Cubic Hf7Te from first principles

This crystal was built from Zr7Te (Fm-3m) by replacing Zr by Hf.

Method
We optimised the atoms and lattice with plane-wave r2SCAN in VASP, keeping the symmetry. We then ran the hybrid HSE06 (VASP) on the result. For comparison we relaxed it with PBEsol (VASP) and the machine-learned potential MACE-MPA-0.

Computing times, on virtual CPUs of a shared Intel Xeon server
Method | k-points | One run
r2SCAN (VASP) | 7×7×7 | not given
r2SCAN (GPAW) | 7×7×7 | 8.6 min on 8 CPUs
PBEsol (VASP) | 7×7×7 | not given
MS2 (GPAW) | 7×7×7 | 3.7 min on 4 CPUs
HSE06 (VASP) | 6×6×6 | not given
MACE-MPA-0 | n/a | under 1 s on 1 CPU
One run is the wall time to compute the 8-atom cell from scratch, at fixed geometry with those k-points, plus any analysis of its bands, orbitals and charges, which differs between methods. HSE06 (VASP) takes its exact exchange from every second k-point along each axis.

HSE06 tends to make a metal's bands too wide and its moments too large, so a GGA is often nearer to measurement. The density of states is a broadened average over interpolated bands, and can be 20% or more from the value at the Fermi level itself.

Structure
The crystal is cubic (Fm-3m). Its primitive cell in POSCAR format:
Hf7Te
1.0
0 4.4289 4.4289
4.4289 0 4.4289
4.4289 4.4289 0
Hf Te
7 1
Direct
0 0 0
0.5 0 0
0.5 0 0.5
0 0.5 0.5
0 0.5 0
0.5 0.5 0
0 0 0.5
0.5 0.5 0.5

Stability
At 0 K, PBEsol finds no imaginary vibration at the zone centre, though MACE-MPA-0 finds it unstable, with imaginary vibration at the zone centre (down to 70i cm⁻¹).

Properties
Property | r2SCAN | HSE06 | PBEsol | MACE-MPA-0
Formation energy (eV/atom) | −0.079 | n/a | −0.119 | −0.058
Volume per atom (Å³) | 21.72 | n/a | 21.03 | 21.75
Bulk modulus (GPa) | 111 | n/a | 115 | 105
Density of states at E_F (states/eV per atom) | 1.14 | 0.90 | 1.12 | n/a
Shear modulus (GPa) | 51 | n/a | 51 | 33
Debye temperature from elasticity (K) | 235 | n/a | 233 | 190
Highest phonon at Γ (cm⁻¹) | n/a | n/a | 158 | 69

It has no band gap in r2SCAN, and the states at the Fermi level are mainly Hf d. It has none in HSE06 either.